Relaxed structures: InAl3P2SbAs

Hydrostatic pressure was applied to InAl3P2SbAs. The atoms and the lattice relaxed at each pressure.

InAl3P2SbAs (Amm2), relaxed in r2SCAN (our DFT code):
{"group": "Amm2", "cell": {"a": 4.083, "b": 8.247, "c": 11.597}, "sites": [["Al", "2b", 0.5, 0, 0.0029], ["Al", "4d", 0, 0.2401, 0.7413], ["As", "2a", 0, 0, 0.8737], ["In", "2b", 0.5, 0, 0.5162], ["P", "4e", 0.5, 0.2378, 0.1301], ["Sb", "2a", 0, 0, 0.3646]]}

InAl3P2SbAs (Amm2), relaxed in SG4 (VASP):
{"group": "Amm2", "cell": {"a": 4.057, "b": 8.211, "c": 11.536}, "sites": [["Al", "2b", 0.5, 0, 0.0033], ["Al", "4d", 0, 0.2387, 0.7405], ["As", "2a", 0, 0, 0.8741], ["In", "2b", 0.5, 0, 0.5175], ["P", "4e", 0.5, 0.237, 0.1301], ["Sb", "2a", 0, 0, 0.3639]]}

InAl3P2SbAs (Amm2), relaxed in rVV10 (our DFT code):
{"group": "Amm2", "cell": {"a": 4.127, "b": 8.339, "c": 11.731}, "sites": [["Al", "2b", 0.5, 0, 0.0035], ["Al", "4d", 0, 0.2405, 0.7408], ["As", "2a", 0, 0, 0.8735], ["In", "2b", 0.5, 0, 0.5163], ["P", "4e", 0.5, 0.2371, 0.1304], ["Sb", "2a", 0, 0, 0.3642]]}

InAl3P2SbAs (Amm2), relaxed in HISS+SOC (our DFT code):
{"group": "Amm2", "cell": {"a": 4.062, "b": 8.201, "c": 11.555}, "sites": [["Al", "2b", 0.5, 0, 0.003], ["Al", "4d", 0, 0.2403, 0.7414], ["As", "2a", 0, 0, 0.8738], ["In", "2b", 0.5, 0, 0.5157], ["P", "4e", 0.5, 0.2387, 0.1298], ["Sb", "2a", 0, 0, 0.3652]]}

InAl3P2SbAs (Amm2), at 1.5 GPa, relaxed in r2SCAN (our DFT code):
{"group": "Amm2", "cell": {"a": 4.054, "b": 8.194, "c": 11.515}, "sites": [["Al", "2b", 0.5, 0, 0.0026], ["Al", "4d", 0, 0.2399, 0.7412], ["As", "2a", 0, 0, 0.8736], ["In", "2b", 0.5, 0, 0.5167], ["P", "4e", 0.5, 0.2372, 0.1301], ["Sb", "2a", 0, 0, 0.3645]]}

InAl3P2SbAs (Amm2), at 1.5 GPa, relaxed in PBEsol (VASP):
{"group": "Amm2", "cell": {"a": 4.04, "b": 8.175, "c": 11.489}, "sites": [["Al", "2b", 0.5, 0, 0.0033], ["Al", "4d", 0, 0.2385, 0.7406], ["As", "2a", 0, 0, 0.8743], ["In", "2b", 0.5, 0, 0.5171], ["P", "4e", 0.5, 0.2373, 0.1301], ["Sb", "2a", 0, 0, 0.3639]]}

InAl3P2SbAs (Amm2), at 1.5 GPa, relaxed in SG4 (VASP):
{"group": "Amm2", "cell": {"a": 4.028, "b": 8.158, "c": 11.451}, "sites": [["Al", "2b", 0.5, 0, 0.0031], ["Al", "4d", 0, 0.2384, 0.7403], ["As", "2a", 0, 0, 0.874], ["In", "2b", 0.5, 0, 0.5181], ["P", "4e", 0.5, 0.2363, 0.1302], ["Sb", "2a", 0, 0, 0.3638]]}

InAl3P2SbAs (Amm2), at 1.5 GPa, relaxed in HISS+SOC (our DFT code):
{"group": "Amm2", "cell": {"a": 4.036, "b": 8.151, "c": 11.478}, "sites": [["Al", "2b", 0.5, 0, 0.0029], ["Al", "4d", 0, 0.24, 0.7413], ["As", "2a", 0, 0, 0.8739], ["In", "2b", 0.5, 0, 0.5161], ["P", "4e", 0.5, 0.2382, 0.1298], ["Sb", "2a", 0, 0, 0.365]]}

InAl3P2SbAs (Amm2), at 3 GPa, relaxed in r2SCAN (our DFT code):
{"group": "Amm2", "cell": {"a": 4.029, "b": 8.145, "c": 11.438}, "sites": [["Al", "2b", 0.5, 0, 0.0024], ["Al", "4d", 0, 0.2396, 0.7411], ["As", "2a", 0, 0, 0.8736], ["In", "2b", 0.5, 0, 0.5172], ["P", "4e", 0.5, 0.2366, 0.1301], ["Sb", "2a", 0, 0, 0.3644]]}

InAl3P2SbAs (Amm2), at 3 GPa, relaxed in PBEsol (VASP):
{"group": "Amm2", "cell": {"a": 4.014, "b": 8.125, "c": 11.41}, "sites": [["Al", "2b", 0.5, 0, 0.003], ["Al", "4d", 0, 0.2382, 0.7405], ["As", "2a", 0, 0, 0.8742], ["In", "2b", 0.5, 0, 0.5177], ["P", "4e", 0.5, 0.2366, 0.1301], ["Sb", "2a", 0, 0, 0.3638]]}

InAl3P2SbAs (Amm2), at 3 GPa, relaxed in SG4 (VASP):
{"group": "Amm2", "cell": {"a": 4.003, "b": 8.11, "c": 11.373}, "sites": [["Al", "2b", 0.5, 0, 0.0027], ["Al", "4d", 0, 0.2381, 0.7402], ["As", "2a", 0, 0, 0.8739], ["In", "2b", 0.5, 0, 0.5187], ["P", "4e", 0.5, 0.2356, 0.1302], ["Sb", "2a", 0, 0, 0.3637]]}

InAl3P2SbAs (Amm2), at 3 GPa, relaxed in HISS+SOC (our DFT code):
{"group": "Amm2", "cell": {"a": 4.012, "b": 8.105, "c": 11.408}, "sites": [["Al", "2b", 0.5, 0, 0.0027], ["Al", "4d", 0, 0.2398, 0.7412], ["As", "2a", 0, 0, 0.8738], ["In", "2b", 0.5, 0, 0.5166], ["P", "4e", 0.5, 0.2377, 0.1298], ["Sb", "2a", 0, 0, 0.3649]]}

InAl3P2SbAs (Amm2), at 4.5 GPa, relaxed in r2SCAN (our DFT code):
{"group": "Amm2", "cell": {"a": 4.005, "b": 8.1, "c": 11.367}, "sites": [["Al", "2b", 0.5, 0, 0.0021], ["Al", "4d", 0, 0.2394, 0.741], ["As", "2a", 0, 0, 0.8735], ["In", "2b", 0.5, 0, 0.5177], ["P", "4e", 0.5, 0.236, 0.1302], ["Sb", "2a", 0, 0, 0.3644]]}

InAl3P2SbAs (Amm2), at 4.5 GPa, relaxed in PBEsol (VASP):
{"group": "Amm2", "cell": {"a": 3.989, "b": 8.079, "c": 11.336}, "sites": [["Al", "2b", 0.5, 0, 0.0028], ["Al", "4d", 0, 0.2379, 0.7404], ["As", "2a", 0, 0, 0.8742], ["In", "2b", 0.5, 0, 0.5182], ["P", "4e", 0.5, 0.236, 0.1301], ["Sb", "2a", 0, 0, 0.3637]]}

InAl3P2SbAs (Amm2), at 4.5 GPa, relaxed in SG4 (VASP):
{"group": "Amm2", "cell": {"a": 3.979, "b": 8.065, "c": 11.299}, "sites": [["Al", "2b", 0.5, 0, 0.0024], ["Al", "4d", 0, 0.2379, 0.7401], ["As", "2a", 0, 0, 0.8738], ["In", "2b", 0.5, 0, 0.5194], ["P", "4e", 0.5, 0.2349, 0.1303], ["Sb", "2a", 0, 0, 0.3637]]}

InAl3P2SbAs (Amm2), at 4.5 GPa, relaxed in HISS+SOC (our DFT code):
{"group": "Amm2", "cell": {"a": 3.989, "b": 8.063, "c": 11.342}, "sites": [["Al", "2b", 0.5, 0, 0.0024], ["Al", "4d", 0, 0.2396, 0.7411], ["As", "2a", 0, 0, 0.8737], ["In", "2b", 0.5, 0, 0.5171], ["P", "4e", 0.5, 0.2371, 0.1299], ["Sb", "2a", 0, 0, 0.3649]]}

InAl3P2SbAs (Amm2), at 6 GPa, relaxed in r2SCAN (our DFT code):
{"group": "Amm2", "cell": {"a": 3.978, "b": 8.059, "c": 11.311}, "sites": [["Al", "2b", 0.5, 0, 0.0019], ["Al", "4d", 0, 0.239, 0.7408], ["As", "2a", 0, 0, 0.8735], ["In", "2b", 0.5, 0, 0.5185], ["P", "4e", 0.5, 0.2354, 0.1301], ["Sb", "2a", 0, 0, 0.3642]]}

InAl3P2SbAs (Amm2), at 6 GPa, relaxed in PBEsol (VASP):
{"group": "Amm2", "cell": {"a": 3.967, "b": 8.037, "c": 11.267}, "sites": [["Al", "2b", 0.5, 0, 0.0025], ["Al", "4d", 0, 0.2377, 0.7403], ["As", "2a", 0, 0, 0.8741], ["In", "2b", 0.5, 0, 0.5188], ["P", "4e", 0.5, 0.2354, 0.1302], ["Sb", "2a", 0, 0, 0.3637]]}

InAl3P2SbAs (Amm2), at 6 GPa, relaxed in SG4 (VASP):
{"group": "Amm2", "cell": {"a": 3.957, "b": 8.025, "c": 11.23}, "sites": [["Al", "2b", 0.5, 0, 0.0018], ["Al", "4d", 0, 0.2379, 0.74], ["As", "2a", 0, 0, 0.8735], ["In", "2b", 0.5, 0, 0.5203], ["P", "4e", 0.5, 0.2339, 0.1303], ["Sb", "2a", 0, 0, 0.3639]]}

InAl3P2SbAs (Amm2), at 6 GPa, relaxed in rVV10 (our DFT code):
{"group": "Amm2", "cell": {"a": 4.005, "b": 8.125, "c": 11.415}, "sites": [["Al", "2b", 0.5, 0, 0.0027], ["Al", "4d", 0, 0.2389, 0.7404], ["As", "2a", 0, 0, 0.8735], ["In", "2b", 0.5, 0, 0.5188], ["P", "4e", 0.5, 0.2348, 0.1305], ["Sb", "2a", 0, 0, 0.3633]]}

InAl3P2SbAs (Amm2), at 6 GPa, relaxed in HISS+SOC (our DFT code):
{"group": "Amm2", "cell": {"a": 3.968, "b": 8.024, "c": 11.28}, "sites": [["Al", "2b", 0.5, 0, 0.0021], ["Al", "4d", 0, 0.2395, 0.741], ["As", "2a", 0, 0, 0.8736], ["In", "2b", 0.5, 0, 0.5176], ["P", "4e", 0.5, 0.2365, 0.1299], ["Sb", "2a", 0, 0, 0.3649]]}
